Pb2CoReO6 (I4/m)

This crystal was modelled from Sr2CoReO6 (I4/m) by replacing Sr by Pb.

How was it computed?
Structure relaxed by PBE in the program Quantum ESPRESSO. Relaxed separately: the machine-learned potential SevenNet-0.

Computing times, on virtual CPUs of a shared server
Method | k-points | One run
PBE (Quantum ESPRESSO) | 8×8×8 | 4.5 min on 16 CPUs
r2SCAN (GPAW) | 8×8×8 | not given
SevenNet-0 | n/a | under 1 s on 1 CPU
One run is the wall time to compute the 10-atom cell from scratch, at fixed geometry with those k-points, plus any analysis of its bands, orbitals and charges, which differs between methods.

The density of states is a broadened average over interpolated bands, and can be 20% or more from the value at the Fermi level itself. PBE often misses the gap of magnetic compounds like this one. The spins were started parallel, and another order may lie lower.

Where are the atoms?
The crystal is tetragonal (I4/m). Its primitive cell in POSCAR format:
Pb2CoReO6
1.0
-2.7778 2.7778 4.1516
2.7778 -2.7778 4.1516
2.7778 2.7778 -4.1516
O Co Pb Re
6 1 2 1
Direct
0.2157 0.3028 0.5185
0.3028 0.7843 0.0872
0.7843 0.6972 0.4815
0.6972 0.2157 0.9128
0.2652 0.2652 0
0.7348 0.7348 0
0 0 0
0.75 0.25 0.5
0.25 0.75 0.5
0.5 0.5 0

What is known of its stability?
At 0 K, SevenNet-0 finds it unstable, with imaginary vibration at the zone centre (down to 82i cm⁻¹).

What does the calculation predict?
Method | Formation energy (eV/atom) | Spin moment per atom (μB) | Volume per atom (Å³) | Density of states at E_F (states/eV per atom)
PBE | −1.207 | 0.21 | 12.81 | 0.46
SevenNet-0 | n/a | n/a | 12.99 | n/a

It has no band gap in PBE, and the states at the Fermi level are mainly Co d and Re d.